Tetragonal FeCu12In3 from first principles

This crystal was built from FePt12In3 (P4/mmm) by replacing Pt by Cu.

The DFT code relaxed the cell in r2SCAN, with the DFT code's soft PAW datasets, plane waves to 500 eV, Gaussian smearing of 0.1 eV. That geometry also served for the hybrid HSE06. A copy was also relaxed with PBEsol.

Computing times, on virtual CPUs of a shared Intel Xeon server
Method | k-points | One run
r2SCAN | 8×8×2 | 3.4 min on 4 CPUs
PBEsol | 8×8×2 | 2.7 min on 2 CPUs
HSE06 | 8×8×2 | 2.2 min on 16 CPUs
PBEsol+DMFT (w2dynamics) | 10×10×2 | not given
One run is the wall time to compute the 16-atom cell from scratch, at fixed geometry with those k-points, plus any analysis of its bands, orbitals and charges, which differs between methods. DMFT's k-points and times are for primitive cells, which can have fewer atoms, and one run covers its bands and all the iterations of its loop.

r2SCAN tends to overstate a metal's moments. HSE06 tends to make a metal's bands too wide and its moments too large, so a GGA is often nearer to measurement. The density of states is a broadened average over interpolated bands, and can be 20% or more from the value at the Fermi level itself. The spins were started parallel, and another order may lie lower.

Formation energy (eV/atom): r2SCAN gives 0.062, PBEsol gives 0.069
Spin moment per atom (μB): r2SCAN gives 0.18, HSE06 gives 0.19, PBEsol gives 0.17
Volume per atom (Å³): r2SCAN gives 13.32, PBEsol gives 13.07
Bulk modulus (GPa): PBEsol gives 139
Density of states within 0.4 eV of E_F (states/eV per atom): r2SCAN gives 0.39, HSE06 gives 0.26, PBEsol gives 0.44
Highest phonon at Γ (cm⁻¹): PBEsol gives 251

It has no band gap in r2SCAN, and the states at the Fermi level are mainly Fe d, Cu d and In p. It has none in HSE06 either. Dynamical mean-field theory (PBEsol+DMFT in w2dynamics; U = 6.6 eV and J = 0.82 eV on Fe d) describes the paramagnet at 600 K. Such results depend on U and J. The paramagnet is a bad metal, in which d electrons of Fe scatter too strongly to form quasiparticles, so it has no mass enhancement. It has unscreened d moments of up to 2.5 μB.

At 0 K, PBEsol finds no imaginary vibration at the zone centre. In r2SCAN it is unstable against its elements.

The crystal is tetragonal (P4/mmm). Its primitive cell in POSCAR format:
FeCu12In3
1.0
3.8131 0 0
0 3.8131 0
0 0 14.6622
Fe In Cu
1 3 12
Direct
0 0 0
0 0 0.5
0 0 0.2392
0 0 0.7608
0.5 0.5 0
0.5 0.5 0.5
0.5 0.5 0.2422
0.5 0.5 0.7578
0 0.5 0.1112
0 0.5 0.8888
0.5 0 0.1112
0.5 0 0.8888
0 0.5 0.3698
0 0.5 0.6302
0.5 0 0.3698
0.5 0 0.6302